Relaxed structures: MgTiO3

Biaxial strain was applied to MgTiO3 in the (11-20) plane. Positive strain is tensile. The atoms and the rest of the lattice relaxed, so that the only stress is the imposed one.

MgTiO3 (R-3), relaxed in BEEF-vdW (VASP):
{"group": "R-3", "cell": {"a": 5.109, "c": 14.073}, "sites": [["Mg", "6c", 0, 0, 0.1454], ["O", "18f", 0.0164, 0.3707, 0.9199], ["Ti", "6c", 0, 0, 0.3572]]}

MgTiO3 (R-3), +1% biaxial strain in the (11-20) plane, relaxed in r2SCAN (our DFT code):
{"group": "P-1", "cell": {"a": 5.019, "b": 5.083, "c": 5.503, "alpha": 90.47, "beta": 117.08, "gamma": 119.58}, "sites": [["Mg", "2i", 0.2928, 0.1469, 0.437], ["O", "2i", 0.1756, 0.7246, 0.2396], ["O", "2i", 0.2125, 0.9378, 0.7612], ["O", "2i", 0.4858, 0.5477, 0.7604], ["Ti", "2i", 0.2882, 0.6458, 0.9322]]}

MgTiO3 (R-3), +1% biaxial strain in the (11-20) plane, relaxed in PBEsol (our DFT code):
{"group": "P-1", "cell": {"a": 5.014, "b": 5.079, "c": 5.495, "alpha": 90.48, "beta": 117.08, "gamma": 119.57}, "sites": [["Mg", "2i", 0.292, 0.1465, 0.4356], ["O", "2i", 0.1753, 0.7235, 0.2393], ["O", "2i", 0.2139, 0.9381, 0.7616], ["O", "2i", 0.4852, 0.5466, 0.7608], ["Ti", "2i", 0.2889, 0.6462, 0.9332]]}

MgTiO3 (R-3), +1% biaxial strain in the (11-20) plane, relaxed in BEEF-vdW (VASP):
{"group": "P-1", "cell": {"a": 5.076, "b": 5.139, "c": 5.575, "alpha": 90.46, "beta": 117.02, "gamma": 119.58}, "sites": [["Mg", "2i", 0.2928, 0.1469, 0.4371], ["O", "2i", 0.1748, 0.7245, 0.24], ["O", "2i", 0.2111, 0.9363, 0.7608], ["O", "2i", 0.4853, 0.5487, 0.76], ["Ti", "2i", 0.2854, 0.6444, 0.9282]]}

MgTiO3 (R-3), +1% biaxial strain in the (11-20) plane, relaxed in LDA (CP2K):
{"group": "P-1", "cell": {"a": 4.988, "b": 5.052, "c": 5.447, "alpha": 90.49, "beta": 117.17, "gamma": 119.57}, "sites": [["Mg", "2i", 0.2888, 0.1449, 0.4303], ["O", "2i", 0.1761, 0.7225, 0.2388], ["O", "2i", 0.2165, 0.9395, 0.7621], ["O", "2i", 0.4846, 0.5444, 0.7613], ["Ti", "2i", 0.2898, 0.6466, 0.9345]]}

MgTiO3 (R-3), +2% biaxial strain in the (11-20) plane, relaxed in r2SCAN (our DFT code):
{"group": "P-1", "cell": {"a": 4.985, "b": 5.112, "c": 5.536, "alpha": 90.92, "beta": 116.65, "gamma": 119.17}, "sites": [["Mg", "2i", 0.2949, 0.1485, 0.4379], ["O", "2i", 0.1736, 0.7232, 0.2391], ["O", "2i", 0.2132, 0.9378, 0.7625], ["O", "2i", 0.4857, 0.5472, 0.7609], ["Ti", "2i", 0.2883, 0.6475, 0.9323]]}

MgTiO3 (R-3), +2% biaxial strain in the (11-20) plane, relaxed in PBEsol (our DFT code):
{"group": "P-1", "cell": {"a": 4.979, "b": 5.108, "c": 5.527, "alpha": 90.95, "beta": 116.64, "gamma": 119.15}, "sites": [["Mg", "2i", 0.2942, 0.1483, 0.4365], ["O", "2i", 0.1731, 0.7221, 0.2388], ["O", "2i", 0.2148, 0.9382, 0.7628], ["O", "2i", 0.4852, 0.546, 0.7613], ["Ti", "2i", 0.2891, 0.6479, 0.9334]]}

MgTiO3 (R-3), +2% biaxial strain in the (11-20) plane, relaxed in BEEF-vdW (VASP):
{"group": "P-1", "cell": {"a": 5.043, "b": 5.169, "c": 5.609, "alpha": 90.91, "beta": 116.6, "gamma": 119.18}, "sites": [["Mg", "2i", 0.295, 0.1485, 0.438], ["O", "2i", 0.1731, 0.7231, 0.2396], ["O", "2i", 0.2115, 0.9361, 0.7618], ["O", "2i", 0.4851, 0.5485, 0.7604], ["Ti", "2i", 0.2851, 0.6459, 0.928]]}

MgTiO3 (R-3), +2% biaxial strain in the (11-20) plane, relaxed in LDA (CP2K):
{"group": "P-1", "cell": {"a": 4.952, "b": 5.082, "c": 5.48, "alpha": 62.94, "beta": 63.27, "gamma": 60.84}, "sites": [["Mg", "2i", 0.1447, 0.1462, 0.5693], ["O", "2i", 0.0591, 0.4563, 0.7619], ["O", "2i", 0.2779, 0.9395, 0.2365], ["O", "2i", 0.4528, 0.7211, 0.7617], ["Ti", "2i", 0.3581, 0.3515, 0.9351]]}

MgTiO3 (R-3), +3% biaxial strain in the (11-20) plane, relaxed in r2SCAN (our DFT code):
{"group": "P-1", "cell": {"a": 4.952, "b": 5.143, "c": 5.57, "alpha": 91.36, "beta": 116.24, "gamma": 118.77}, "sites": [["Mg", "2i", 0.2971, 0.1503, 0.4387], ["O", "2i", 0.1717, 0.7217, 0.2385], ["O", "2i", 0.2137, 0.9377, 0.7637], ["O", "2i", 0.4856, 0.5469, 0.7613], ["Ti", "2i", 0.2883, 0.6492, 0.9323]]}

MgTiO3 (R-3), +3% biaxial strain in the (11-20) plane, relaxed in PBEsol (our DFT code):
{"group": "P-1", "cell": {"a": 4.944, "b": 5.138, "c": 5.561, "alpha": 91.4, "beta": 116.2, "gamma": 118.74}, "sites": [["Mg", "2i", 0.2964, 0.1502, 0.4373], ["O", "2i", 0.1711, 0.7206, 0.2382], ["O", "2i", 0.2155, 0.9381, 0.7641], ["O", "2i", 0.4853, 0.5456, 0.7618], ["Ti", "2i", 0.2891, 0.6497, 0.9336]]}

MgTiO3 (R-3), +3% biaxial strain in the (11-20) plane, relaxed in BEEF-vdW (VASP):
{"group": "P-1", "cell": {"a": 5.01, "b": 5.201, "c": 5.644, "alpha": 91.34, "beta": 116.19, "gamma": 118.79}, "sites": [["Mg", "2i", 0.2971, 0.1503, 0.439], ["O", "2i", 0.1716, 0.7216, 0.2392], ["O", "2i", 0.2117, 0.9358, 0.7628], ["O", "2i", 0.4849, 0.5485, 0.7606], ["Ti", "2i", 0.2846, 0.6474, 0.9275]]}

MgTiO3 (R-3), +3% biaxial strain in the (11-20) plane, relaxed in LDA (CP2K):
{"group": "P-1", "cell": {"a": 4.918, "b": 5.111, "c": 5.512, "alpha": 91.41, "beta": 116.28, "gamma": 118.75}, "sites": [["Mg", "2i", 0.2926, 0.1476, 0.4314], ["O", "2i", 0.1717, 0.7196, 0.2377], ["O", "2i", 0.2184, 0.9396, 0.7648], ["O", "2i", 0.4849, 0.5432, 0.7626], ["Ti", "2i", 0.2907, 0.6502, 0.9355]]}

MgTiO3 (R-3), +3% biaxial strain in the (11-20) plane, other dimensions held, relaxed in r2SCAN (our DFT code):
{"group": "P-1", "cell": {"a": 5.054, "b": 5.168, "c": 5.599, "alpha": 62.95, "beta": 63.17, "gamma": 60.73}, "sites": [["Mg", "2i", 0.1429, 0.1481, 0.563], ["O", "2i", 0.0653, 0.7205, 0.7621], ["O", "2i", 0.2784, 0.547, 0.2378], ["O", "2i", 0.4506, 0.0635, 0.7636], ["Ti", "2i", 0.3561, 0.3533, 0.9314]]}

MgTiO3 (R-3), +3% biaxial strain in the (11-20) plane, other dimensions held, relaxed in PBEsol (our DFT code):
{"group": "P-1", "cell": {"a": 5.05, "b": 5.164, "c": 5.592, "alpha": 62.93, "beta": 63.16, "gamma": 60.73}, "sites": [["Mg", "2i", 0.1424, 0.1477, 0.5644], ["O", "2i", 0.0652, 0.7194, 0.7625], ["O", "2i", 0.2795, 0.5458, 0.2373], ["O", "2i", 0.4518, 0.0632, 0.764], ["Ti", "2i", 0.3558, 0.3529, 0.9326]]}

MgTiO3 (R-3), +3% biaxial strain in the (11-20) plane, other dimensions held, relaxed in BEEF-vdW (VASP):
{"group": "P-1", "cell": {"a": 5.109, "b": 5.225, "c": 5.673, "alpha": 63.01, "beta": 63.23, "gamma": 60.73}, "sites": [["Mg", "2i", 0.1431, 0.1482, 0.5624], ["O", "2i", 0.0666, 0.7207, 0.7612], ["O", "2i", 0.2783, 0.5486, 0.2387], ["O", "2i", 0.4493, 0.0657, 0.7625], ["Ti", "2i", 0.3575, 0.3552, 0.9261]]}

MgTiO3 (R-3), +3% biaxial strain in the (11-20) plane, other dimensions held, relaxed in LDA (CP2K):
{"group": "P-1", "cell": {"a": 5.024, "b": 5.137, "c": 5.544, "alpha": 62.83, "beta": 63.06, "gamma": 60.73}, "sites": [["Mg", "2i", 0.1401, 0.1461, 0.5697], ["O", "2i", 0.0638, 0.7184, 0.7633], ["O", "2i", 0.2807, 0.5435, 0.2364], ["O", "2i", 0.4539, 0.0615, 0.7649], ["Ti", "2i", 0.3552, 0.3523, 0.9346]]}
